Crystal record: Bi5SiS4 (I4/m)

Bi5SiS4 was built from Sc5SiS4 (I4/m) by replacing Sc by Bi.

Structure relaxed by PBEsol in our DFT code. Relaxed separately: the hybrid HSE06 (our DFT code) and the machine-learned potential PET-OMAD-S.

Computing times, on virtual CPUs of a shared AMD EPYC server
Method | k-points | One run
PBEsol (our DFT code) | 7×7×7 | 57 s on 1 CPU
rMS-RPBEl (VASP) | 7×7×7 | not given
r2SCAN (VASP) | 7×7×7 | not given
HSE06 (our DFT code) | 7×7×7 | 77 s on 12 CPUs
HISS (our DFT code) | 7×7×7 | 71 s on 12 CPUs
PET-OMAD-S | n/a | under 1 s on 1 CPU
One run is the wall time to compute the 10-atom cell from scratch, at fixed geometry with those k-points, plus any analysis of its bands, orbitals and charges, which differs between methods.

A machine-learned potential finds that this structure, once disturbed, distorts and gains at least 21 meV per atom. The formation energy's elemental references include the S8 molecule. HSE06 tends to make a metal's bands too wide and its moments too large, so a GGA is often nearer to measurement. The density of states is a broadened average over interpolated bands, and can be 20% or more from the value at the Fermi level itself.

The crystal is tetragonal (I4/m). Its primitive cell in fractional coordinates:
a, b, c = 7.192, 7.192, 7.192 Å; α, β, γ = 99.36°, 99.36°, 132.43°
Si 0.5 0.5 0
S 0.1137 0.7125 0.8262
S 0.8863 0.2875 0.1738
S 0.2875 0.1137 0.4012
S 0.7125 0.8863 0.5988
Bi 0 0 0
Bi 0.2113 0.4042 0.6155
Bi 0.7887 0.5958 0.3845
Bi 0.5958 0.2113 0.8071
Bi 0.4042 0.7887 0.1929

At 0 K, PBEsol finds it unstable, with imaginary vibration at the zone centre (down to 37i cm⁻¹).

Property | Method and value
Formation energy (eV/atom) | PBEsol gives −0.099, HSE06 gives 0.022, PET-OMAD-S gives −0.120
Volume per atom (Å³) | PBEsol gives 25.12, HSE06 gives 26.15, PET-OMAD-S gives 25.14
Density of states at E_F (states/eV per atom) | PBEsol gives 0.58, HSE06 gives 0.43
Highest phonon at Γ (cm⁻¹) | PBEsol gives 244, PET-OMAD-S gives 234

It has no band gap in PBEsol, and the states at the Fermi level are mainly Bi p. It has none in HSE06 or HISS either. Local-orbital BLYP in the program SIESTA disagrees on the volume per atom, giving 29.12 Å³.